Computed properties of Ru5Rh2 (C2/m)

The starting structure is that of Ru (Fm-3m), with 2/7 of the Ru replaced by Rh in one ordered arrangement.

We optimised the atoms and lattice with plane-wave r2SCAN in our DFT code, keeping the symmetry. For comparison we relaxed it with PBEsol (our DFT code) and the machine-learned potential PET-OMat-S.

Computing times, on virtual CPUs of a shared Intel Xeon (Granite Rapids) server
Method | k-points | One run
r2SCAN (our DFT code) | 14×14×5 | 2.1 min on 4 CPUs
r2SCAN (VASP) | 14×14×5 | not given
PBEsol (our DFT code) | 14×14×5 | 2.3 min on 2 CPUs
r2SCAN+SOC (our DFT code) | 14×14×5 | 9.9 min on 4 CPUs
PET-OMat-S | n/a | under 1 s on 1 CPU
One run is the wall time to compute the 7-atom cell from scratch, at fixed geometry with those k-points, plus any analysis of its bands, orbitals and charges, which differs between methods.

The density of states is a broadened average over interpolated bands, and can be 20% or more from the value at the Fermi level itself.

The crystal is monoclinic, C2/m (No. 12), with a = 8.883 Å, b = 2.672 Å, c = 8.054 Å, β = 95.8°. Its sites are Ru 2a (0, 0, 0), 4i (0.283, 0, 0.140), 4i (0.571, 0, 0.283); Rh 4i (0.142, 0, 0.573).

Property | r2SCAN | PBEsol | PET-OMat-S
Formation energy (eV/atom) | 0.067 | 0.063 | 0.066
Volume per atom (Å³) | 13.59 | 13.40 | 13.87
Bulk modulus (GPa) | n/a | n/a | 281
Density of states at E_F (states/eV per atom) | 1.02 | 1.04 | n/a
Highest phonon at Γ (cm⁻¹) | n/a | 224 | 209

It has no band gap in r2SCAN, and the states at the Fermi level are mainly Ru d and Rh d.

At 0 K, PBEsol finds no imaginary vibration at the zone centre. In r2SCAN it is unstable against its elements.